Crystal record: Ti2ZrMoTe8 (P2/m)

The starting structure is that of ZrTiSe4 (P2/m), with half of the Zr replaced by Mo and Se replaced by Te in one ordered arrangement.

Structure relaxed by r2SCAN+rVV10 in our DFT code. Also run on that structure: the hybrid HSE06 (our DFT code). Relaxed separately: rVV10 (our DFT code).

Computing times, on virtual CPUs of a shared AMD EPYC server
Method | k-points | One run
r2SCAN+rVV10 (our DFT code) | 5×4×5 | 1.9 min on 4 CPUs
r2SCAN+rVV10 (VASP) | 5×4×5 | not given
rVV10 (our DFT code) | 5×4×5 | 84 s on 4 CPUs
r2SCAN (our DFT code) | 5×4×5 | 2.7 min on 2 CPUs
HISS (our DFT code) | 3×2×3 | 3.8 min on 4 CPUs
HSE06 (our DFT code) | 5×4×5 | 5.6 min on 16 CPUs
PBEsol+DMFT (w2dynamics) | 6×6×4 | not given
One run is the wall time to compute the 12-atom cell from scratch, at fixed geometry with those k-points, plus any analysis of its bands, orbitals and charges, which differs between methods. DMFT's k-points and times are for primitive cells, which can have fewer atoms, and one run covers its bands and all the iterations of its loop.

r2SCAN+rVV10 tends to overstate a metal's moments. HSE06 tends to make a metal's bands too wide and its moments too large, so a GGA is often nearer to measurement. The density of states is a broadened average over interpolated bands, and can be 20% or more from the value at the Fermi level itself. Bulk Ti2ZrMoTe8 was computed with parallel spins. At its relaxed geometry under rVV10, the lower of two antiparallel starts ends about 25 meV per magnetic atom lower, so the moment, gap and stability given are not the ground state's. That test may not hold for r2SCAN+rVV10, which finds much larger moments.

The crystal is monoclinic (P2/m). Its primitive cell in fractional coordinates:
a, b, c = 6.631, 7.628, 6.653 Å; α, β, γ = 90°, 89.97°, 90°
Ti 0 0.7548 0
Ti 0 0.2452 0
Zr 0.5 0.5 0
Mo 0.5 0 0
Te 0.3263 0.7569 0.2627
Te 0.1654 0 0.7451
Te 0.8346 0 0.2549
Te 0.6737 0.7569 0.7373
Te 0.3263 0.2431 0.2627
Te 0.1564 0.5 0.7412
Te 0.8436 0.5 0.2588
Te 0.6737 0.2431 0.7373

Formation energy (eV/atom): r2SCAN+rVV10 gives −0.701, rVV10 gives −0.517
Spin moment per atom (μB): r2SCAN+rVV10 gives 0.19, HSE06 gives 0.21, rVV10 gives 0.13
Volume per atom (Å³): r2SCAN+rVV10 gives 28.04, rVV10 gives 28.42
Density of states within 0.4 eV of E_F (states/eV per atom): r2SCAN+rVV10 gives 0.38, HSE06 gives 0.24, rVV10 gives 0.57

It has no band gap in r2SCAN+rVV10, and the states at the Fermi level are mainly Te p and Ti d. It has none in HSE06 either. OFR2 in the program VASP has no result, as it failed a test of convergence. Dynamical mean-field theory (PBEsol+DMFT in w2dynamics; U = 3.2 eV and J = 0.53 eV on Mo d; U = 3.7 eV and J = 0.57 eV on Ti d; a static U of 2 eV on Te p) describes the paramagnet at 600 K. Such results depend on U and J, and some true Mott insulators stay metals. The paramagnet is a bad metal, in which d electrons of Mo scatter too strongly to form quasiparticles, so it has no mass enhancement. It has unscreened d moments of up to 1.2 μB.